Relaxed structures: CuCoNiO4

One point defect at a time was put into CuCoNiO4: Co vacancy; Ni-on-Co antisite; Cu vacancy. The perfect cell has 28 atoms. Its lattice was held, and the atoms relaxed.

CuCoNiO4 (Imma), relaxed in r2SCAN:
{"group": "Imma", "cell": {"a": 5.674, "b": 5.723, "c": 8.022}, "sites": [["Co", "4c", 0.25, 0.25, 0.25], ["Cu", "4e", 0, 0.25, 0.6269], ["Ni", "4a", 0, 0, 0], ["O", "8h", 0, 0.0299, 0.2357], ["O", "8i", 0.2232, 0.25, 0.0135]]}

CuCoNiO4 (Imma), relaxed in PBEsol:
{"group": "Imma", "cell": {"a": 5.65, "b": 5.716, "c": 8.004}, "sites": [["Co", "4c", 0.25, 0.25, 0.25], ["Cu", "4e", 0, 0.25, 0.6278], ["Ni", "4a", 0, 0, 0], ["O", "8h", 0, 0.0311, 0.2371], ["O", "8i", 0.2239, 0.25, 0.0143]]}

A neutral Co vacancy in CuCoNiO4 (Imma), 28-atom cell, spin-polarized, relaxed in r2SCAN:
{"group": "P2/m", "cell": {"a": 5.674, "b": 5.723, "c": 8.022, "beta": 90.0}, "sites": [["Co", "1a", 0, 0, 0], ["Co", "1f", 0, 0.5, 0.5], ["Co", "1h", 0.5, 0.5, 0.5], ["Cu", "2m", 0.2624, 0, 0.6302], ["Cu", "2n", 0.2573, 0.5, 0.8902], ["Ni", "4o", 0.2463, 0.2476, 0.2506], ["O", "2m", 0.0202, 0, 0.24], ["O", "2m", 0.4553, 0, 0.2586], ["O", "2n", 0.023, 0.5, 0.2646], ["O", "2n", 0.4723, 0.5, 0.2634], ["O", "4o", 0.2283, 0.2291, 0.0207], ["O", "4o", 0.2487, 0.2813, 0.4895]]}

A neutral Co vacancy in CuCoNiO4 (Imma), 28-atom cell, spin-polarized, relaxed in PBEsol:
{"group": "P2/m", "cell": {"a": 5.65, "b": 5.716, "c": 8.004, "beta": 90.0}, "sites": [["Co", "1a", 0, 0, 0], ["Co", "1f", 0, 0.5, 0.5], ["Co", "1h", 0.5, 0.5, 0.5], ["Cu", "2m", 0.2609, 0, 0.6272], ["Cu", "2n", 0.2551, 0.5, 0.8891], ["Ni", "4o", 0.2483, 0.2469, 0.2493], ["O", "2m", 0.0209, 0, 0.2392], ["O", "2m", 0.458, 0, 0.2565], ["O", "2n", 0.0239, 0.5, 0.2656], ["O", "2n", 0.4734, 0.5, 0.2637], ["O", "4o", 0.2281, 0.2289, 0.02], ["O", "4o", 0.2489, 0.2824, 0.4887]]}

A neutral Ni-on-Co antisite in CuCoNiO4 (Imma), 28-atom cell, spin-polarized, relaxed in r2SCAN:
{"group": "P2/m", "cell": {"a": 5.674, "b": 5.723, "c": 8.022, "beta": 90.0}, "sites": [["Co", "1a", 0, 0, 0], ["Co", "1f", 0, 0.5, 0.5], ["Co", "1h", 0.5, 0.5, 0.5], ["Cu", "2m", 0.2512, 0, 0.6243], ["Cu", "2n", 0.2521, 0.5, 0.8767], ["Ni", "1d", 0.5, 0, 0], ["Ni", "4o", 0.2486, 0.2502, 0.2512], ["O", "2m", 0.0238, 0, 0.2362], ["O", "2m", 0.4745, 0, 0.2383], ["O", "2n", 0.0236, 0.5, 0.2646], ["O", "2n", 0.474, 0.5, 0.2649], ["O", "4o", 0.247, 0.222, 0.0129], ["O", "4o", 0.2498, 0.2804, 0.4885]]}

A neutral Ni-on-Co antisite in CuCoNiO4 (Imma), 28-atom cell, spin-polarized, relaxed in PBEsol (doubtful):
{"group": "P2/m", "cell": {"a": 5.65, "b": 5.716, "c": 8.004, "beta": 90.0}, "sites": [["Co", "1a", 0, 0, 0], ["Co", "1f", 0, 0.5, 0.5], ["Co", "1h", 0.5, 0.5, 0.5], ["Cu", "2m", 0.2508, 0, 0.6229], ["Cu", "2n", 0.2512, 0.5, 0.8775], ["Ni", "1d", 0.5, 0, 0], ["Ni", "4o", 0.249, 0.2501, 0.2509], ["O", "2m", 0.0252, 0, 0.2359], ["O", "2m", 0.4741, 0, 0.2374], ["O", "2n", 0.0251, 0.5, 0.2648], ["O", "2n", 0.473, 0.5, 0.2648], ["O", "4o", 0.2471, 0.221, 0.0135], ["O", "4o", 0.2499, 0.281, 0.4872]]}

A neutral Cu vacancy in CuCoNiO4 (Imma), 28-atom cell, spin-polarized, relaxed in r2SCAN:
27
Lattice="-5.6743 0 0 0 -5.7232 0 0 0 8.0217" pbc="T T T"
O -4.42 -1.431 0.101
O -1.255 -1.431 0.101
O 0 -2.692 1.881
O 0 -0.169 1.881
Co -4.228 -1.431 2.006
Co -1.446 -1.431 2.006
O -2.837 -2.659 2.135
O -2.837 -0.202 2.135
Cu 0 -4.292 2.981
O -4.114 -1.431 3.904
O -1.561 -1.431 3.904
Ni -2.837 -2.861 4.002
Ni -2.837 0 4.002
O -4.116 -4.292 4.124
O -1.558 -4.292 4.124
Cu 0 -1.431 5.02
O -2.837 -5.545 5.926
O -2.837 -3.04 5.926
Co -4.258 -4.292 6.031
Co -1.417 -4.292 6.031
O 0 -5.556 6.123
O 0 -3.029 6.123
Cu -2.837 -1.431 7.018
O -4.445 -4.292 7.89
O -1.23 -4.292 7.89
Ni 0 -5.705 8.018
Ni 0 -2.88 8.018

A neutral Cu vacancy in CuCoNiO4 (Imma), 28-atom cell, spin-polarized, relaxed in PBEsol:
27
Lattice="-5.65 0 0 0 -5.7164 0 0 0 8.004" pbc="T T T"
O -4.39 -1.429 0.114
O -1.261 -1.429 0.114
O 0 -2.682 1.888
O 0 -0.176 1.888
Co -4.217 -1.429 2.007
Co -1.433 -1.429 2.007
O -2.825 -2.643 2.137
O -2.825 -0.215 2.137
Cu 0 -4.287 2.963
O -4.09 -1.429 3.903
O -1.56 -1.429 3.903
Ni -2.825 -2.859 3.996
Ni -2.825 0 3.996
O -4.092 -4.287 4.115
O -1.558 -4.287 4.115
Cu 0 -1.429 5.025
O -2.825 -5.534 5.906
O -2.825 -3.041 5.906
Co -4.241 -4.287 6.014
Co -1.409 -4.287 6.014
O 0 -5.543 6.097
O 0 -3.031 6.097
Cu -2.825 -1.429 6.994
O -4.419 -4.287 7.852
O -1.231 -4.287 7.852
Ni 0 -5.702 7.999
Ni 0 -2.873 7.999
